Tetragonal TaVP2 from first principles

This crystal was built from TaNbN2 (P4/mmm; itself made from NbN by substitution) by replacing Nb by V, then replacing N by P.

The geometry is from PBEsol (VASP, 520 eV cutoff) under symmetry constraints. Values from the machine-learned potential PET-OMat-S and r2SCAN (VASP) follow a separate relaxation.

Computing times, on virtual CPUs of a shared server
Method | k-points | Work | Runs | Total CPU time
PBEsol (VASP) | 12×12×8 or 14×14×10 | 4 cells of 4 atoms, relaxed | 37 | 46 min
r2SCAN (VASP) | 12×12×8 or 14×14×10 | 4 cells of 4 atoms, relaxed | 14 | 56 min
PET-OMat-S | n/a | 4 cells of 4 atoms, relaxed, some with phonons and elastic constants | 46 | under 20 s
This crystal was computed as one of a series. A total includes any relaxation, mostly from another method's geometry, and further runs for band edges, spin states, other properties or references, whose cells and meshes can differ.

A machine-learned potential finds that this structure, once disturbed, distorts and gains at least 201 meV per atom. The formation energy's elemental references include orthorhombic P. The Fermi velocity is from interpolated bands, which at times puts it 10 to 20% too low. The density of states is a broadened average over interpolated bands, and can be 20% or more from the value at the Fermi level itself. Bulk TaVP2 was computed with parallel spins. At its relaxed geometry under PBEsol, the lower of two antiparallel starts ends about 30 meV per magnetic atom lower, so the moment, gap and stability given are not the ground state's.

Tetragonal, P4/mmm (No. 123), with a = 3.479 Å, c = 4.929 Å
P 1a (0, 0, 0), 1d (1/2, 1/2, 1/2)
V 1b (0, 0, 1/2)
Ta 1c (1/2, 1/2, 0)

Property | PBEsol | PET-OMat-S | r2SCAN
Formation energy (eV/atom) | −0.492 | −0.439 | n/a
Spin moment per atom (μB) | 0.21 | n/a | 0.55
Volume per atom (Å³) | 14.92 | 15.56 | n/a
Bulk modulus (GPa) | n/a | 167 | n/a
Density of states at E_F (states/eV per atom) | 0.94 | n/a | 0.52
Mean Fermi velocity (10⁵ m/s) | 3.9 | n/a | 4.8

It has no band gap in PBEsol, and the states at the Fermi level are mainly V d and Ta d. Local-orbital PBE in the program CP2K has no result, as it didn't converge within the allowed steps.

At 0 K, PET-OMat-S finds it unstable, with imaginary vibration at the zone centre (down to 129i cm⁻¹).